Crystal record: Co2Ti2O7 (Fdd2)

The starting structure is that of Cu2V2O7 (Fdd2), with Cu replaced by Co, and V replaced by Ti.

VASP relaxed the atoms and the lattice in PBE+U, with PBE PAW potentials (O, Ti_pv, Co), a 520 eV cutoff, Gaussian smearing of 0.05 eV, U = 3.32 eV on Co d and 4×4×4 k-points along the computed cell's own vectors. r2SCAN was run once at that geometry, with no U, from the same starting spins. The spins are collinear and spin–orbit coupling is left out, so no moment has an orbital part. An atom's moment is the part within a sphere round it, so the atoms' moments needn't add up to the cell's. In a test, such moments on V to Ni lay typically 0.2 to 0.4 μB from measured ordered moments. In a test, a search of spin orders like the one below ended with antiparallel spins for three in four known antiferromagnets, and with parallel ones for seven in eight ferromagnets.

Computing times, on virtual CPUs of a shared Intel Xeon server
Method | k-points | Work | Runs | Total CPU time
PBE+U (VASP) | 4×4×4 | 1 cell of 22 atoms, relaxed | 20 | 11 h
r2SCAN (VASP) | 4×4×4 | 1 cell of 22 atoms, fixed geometry | 1 | 65 min
A total includes any relaxation, mostly from another method's geometry, and further runs for band edges, spin states, other properties or references, whose cells and meshes can differ.

The PBE+U formation energy is against the pure elements, each relaxed by the same method but with no U on Co. It includes the fitted corrections of Wang et al. (2021) that the Materials Project uses: −0.687 eV for each O and −1.638 eV for each Co. In a test on known compounds, such values lay typically 0.05 eV per atom from measured enthalpies, and over 0.18 in one case of ten. It doesn't show whether the crystal is stable against other compounds.

The crystal is orthorhombic (Fdd2). Its 22-atom cell in extended XYZ format, in Å:
22
Lattice="4.1782 0 3.4677 4.1782 0 -3.4677 0 9.9469 3.4677" pbc="T T T"
O 6.267 4.973 0.507
O 4.178 0 -1.227
O 2.957 7.03 1.995
O 1.221 2.917 1.995
O 7.488 2.056 0.261
O 5.047 7.891 0.261
O 3.794 7.224 5.001
O 4.562 2.723 1.533
O 2.68 0.066 1.608
O 5.677 9.881 5.075
O 3.588 5.039 -0.126
O 4.769 4.908 3.342
O 5.883 7.696 3.267
O 2.473 2.251 -0.201
Ti 3.432 6.117 3.55
Ti 4.924 3.829 0.082
Ti 2.835 1.144 -1.652
Ti 5.521 8.803 1.816
Co 3.418 6.801 0.025
Co 4.939 3.146 3.493
Co 2.85 1.827 1.759
Co 1.329 8.12 1.759

Spin moments in μB, in the same order of atoms:
PBE+U: 0.00 0.00 0.18 −0.18 −0.18 0.18 0.18 −0.18 −0.24 0.24 0.24 −0.24 0.18 −0.18 0.01 −0.01 −0.01 0.01 3.05 −3.05 −3.05 3.05
r2SCAN: 0.00 0.00 0.20 −0.20 −0.20 0.20 0.20 −0.20 −0.29 0.29 0.29 −0.29 0.20 −0.20 0.02 −0.02 −0.02 0.02 2.99 −2.99 −2.99 2.99

Net spin moment of the 22-atom cell: PBE+U gives 0.00 μB, r2SCAN gives 0.00 μB
Formation energy: PBE+U gives −2.401 eV/atom
Volume: PBE+U gives 13.10 Å³ per atom

In PBE+U the state given has antiparallel spins that cancel, and a gap at the computed k-points. Its spins started with sizes of 4 μB on Co. The crystal was first relaxed from a start with parallel spins, and two other patterns of signs were then tried at that geometry. The lower lay 11 meV per atom of Co below the first state, so it was relaxed in its turn and is the one given. The first had parallel spins, with a net moment of 16.00 μB for this cell. An order that wasn't tried may lie lower. The same was done from low starting moments on Co, which ended 31 meV per atom higher, with up to 1.8 μB on Co. The relaxation kept the symmetry of the atoms and their starting spins. Any distortions of under 0.02 Å were then averaged out.